Monoclinic In8Se5S3 from first principles

The starting structure is that of InSe (R3m), with 3/8 of the Se replaced by S in one ordered arrangement.

GPAW relaxed the cell in PBE+D3(BJ), with GPAW's PBE PAW data sets, plane waves to 550 eV, Gaussian smearing of 0.02 eV, D3(BJ) dispersion. A copy was also relaxed with the machine-learned potential PET-OMAD-S+D3(BJ).

Computing times, on virtual CPUs of a shared server
Method | k-points | One run
PBE+D3(BJ) (GPAW) | 7×7×2 | 8.3 min on 8 CPUs
PET-OMAD-S+D3(BJ) | n/a | under 1 s on 1 CPU
One run is the wall time to compute the 16-atom cell from scratch, at fixed geometry with those k-points, plus any analysis of its bands, orbitals and charges, which differs between methods.

The formation energy's elemental references include the S8 molecule.

Property | PBE+D3(BJ) | PET-OMAD-S+D3(BJ)
Band gap (eV) | 0.47 | n/a
Formation energy (eV/atom) | −0.530 | −0.486
Volume per atom (Å³) | 27.91 | 26.34
Bulk modulus (GPa) | n/a | 35
Harmonic-mean electron mass (m_e) | 0.091 | n/a
Harmonic-mean hole mass (m_e) | 0.16 | n/a

In PBE+D3(BJ) the gap is direct; the valence edge is mainly Se p and S p.

At 0 K, PET-OMAD-S+D3(BJ) finds no imaginary vibration in a supercell of 32 atoms.

The crystal is monoclinic (Cm). Its primitive cell in extended XYZ format, in Å:
16
Lattice="0 -3.968 0 -8.2713 1.984 0.007 1.8058 0 -13.6075" pbc="T T T"
S -6.83 -1.984 -2.118
S -5.897 -1.984 -8.919
S -2.205 -1.984 -12.993
Se -3.768 0 -2.766
Se -6.228 0 -5.488
Se -3.269 -1.984 -6.218
Se -2.818 0 -9.658
Se -5.263 0 -12.311
In -2.736 0 -0.335
In -8.24 -1.984 -0.008
In -2.316 -1.984 -3.747
In 0.445 -1.984 -3.375
In -1.83 0 -7.202
In -7.349 -1.984 -6.835
In -1.353 -1.984 -10.607
In -6.865 0 -10.195